Relaxed structures: Hf2Ta2NbC5

One point defect at a time was put into Hf2Ta2NbC5: Nb vacancy; Ta vacancy. The perfect cell has 50 atoms. Its lattice was held, and the atoms relaxed.

Hf2Ta2NbC5 (I4/mmm), relaxed in PBEsol:
{"group": "I4/mmm", "cell": {"a": 3.186, "c": 22.48}, "sites": [["C", "2b", 0, 0, 0.5], ["C", "4e", 0, 0, 0.1011], ["C", "4e", 0, 0, 0.2985], ["Hf", "4e", 0, 0, 0.3998], ["Nb", "2a", 0, 0, 0], ["Ta", "4e", 0, 0, 0.1998]]}

A neutral Nb vacancy in Hf2Ta2NbC5 (I4/mmm), 50-atom cell, relaxed in r2SCAN:
{"group": "I4/m", "cell": {"a": 7.17, "c": 22.617}, "sites": [["C", "2b", 0, 0, 0.5], ["C", "4e", 0, 0, 0.1081], ["C", "4e", 0, 0, 0.2996], ["C", "8h", 0.1024, 0.6908, 0], ["C", "16i", 0.1004, 0.6993, 0.2019], ["C", "16i", 0.1011, 0.7, 0.3985], ["Hf", "4e", 0, 0, 0.4014], ["Hf", "16i", 0.0974, 0.7032, 0.0983], ["Nb", "8h", 0.1149, 0.6985, 0.5], ["Ta", "4e", 0, 0, 0.2001], ["Ta", "16i", 0.1023, 0.6985, 0.3017]]}

A neutral Nb vacancy in Hf2Ta2NbC5 (I4/mmm), 50-atom cell, relaxed in PBEsol:
{"group": "I4/m", "cell": {"a": 7.124, "c": 22.48}, "sites": [["C", "2b", 0, 0, 0.5], ["C", "4e", 0, 0, 0.1073], ["C", "4e", 0, 0, 0.2995], ["C", "8h", 0.1021, 0.6917, 0], ["C", "16i", 0.1003, 0.6994, 0.2017], ["C", "16i", 0.1007, 0.7, 0.3988], ["Hf", "4e", 0, 0, 0.4012], ["Hf", "16i", 0.0977, 0.7029, 0.0986], ["Nb", "8h", 0.1134, 0.699, 0.5], ["Ta", "4e", 0, 0, 0.2003], ["Ta", "16i", 0.1019, 0.6986, 0.3015]]}

A neutral Ta vacancy in Hf2Ta2NbC5 (I4/mmm), 50-atom cell, relaxed in r2SCAN:
{"group": "I4", "cell": {"a": 7.17, "c": 22.617}, "sites": [["C", "2a", 0, 0, 0.1005], ["C", "2a", 0, 0, 0.301], ["C", "2a", 0, 0, 0.502], ["C", "2a", 0, 0, 0.6974], ["C", "2a", 0, 0, 0.8935], ["C", "8c", 0.0998, 0.7002, 0.1991], ["C", "8c", 0.1003, 0.6994, 0.8001], ["C", "8c", 0.1015, 0.6894, 0.0023], ["C", "8c", 0.1018, 0.7, 0.4014], ["C", "8c", 0.102, 0.7007, 0.5979], ["Hf", "2a", 0, 0, 0.2021], ["Hf", "2a", 0, 0, 0.4018], ["Hf", "8c", 0.0971, 0.7033, 0.902], ["Hf", "8c", 0.1004, 0.6993, 0.6989], ["Nb", "2a", 0, 0, 0.8004], ["Nb", "8c", 0.1029, 0.6985, 0.3015], ["Ta", "2a", 0, 0, 0.5976], ["Ta", "8c", 0.0944, 0.7069, 0.0975], ["Ta", "8c", 0.1167, 0.6972, 0.5003]]}

A neutral Ta vacancy in Hf2Ta2NbC5 (I4/mmm), 50-atom cell, relaxed in PBEsol:
{"group": "I4", "cell": {"a": 7.124, "c": 22.48}, "sites": [["C", "2a", 0, 0, 0.1001], ["C", "2a", 0, 0, 0.3008], ["C", "2a", 0, 0, 0.5018], ["C", "2a", 0, 0, 0.6979], ["C", "2a", 0, 0, 0.894], ["C", "8c", 0.0999, 0.7003, 0.1992], ["C", "8c", 0.1002, 0.6995, 0.8001], ["C", "8c", 0.1012, 0.7, 0.4012], ["C", "8c", 0.1013, 0.6906, 0.0022], ["C", "8c", 0.1014, 0.7006, 0.5982], ["Hf", "2a", 0, 0, 0.2018], ["Hf", "2a", 0, 0, 0.4015], ["Hf", "8c", 0.0974, 0.703, 0.9017], ["Hf", "8c", 0.1003, 0.6993, 0.6991], ["Nb", "2a", 0, 0, 0.8], ["Nb", "8c", 0.1021, 0.6988, 0.3012], ["Ta", "2a", 0, 0, 0.5981], ["Ta", "8c", 0.0955, 0.7057, 0.0979], ["Ta", "8c", 0.1151, 0.698, 0.5002]]}
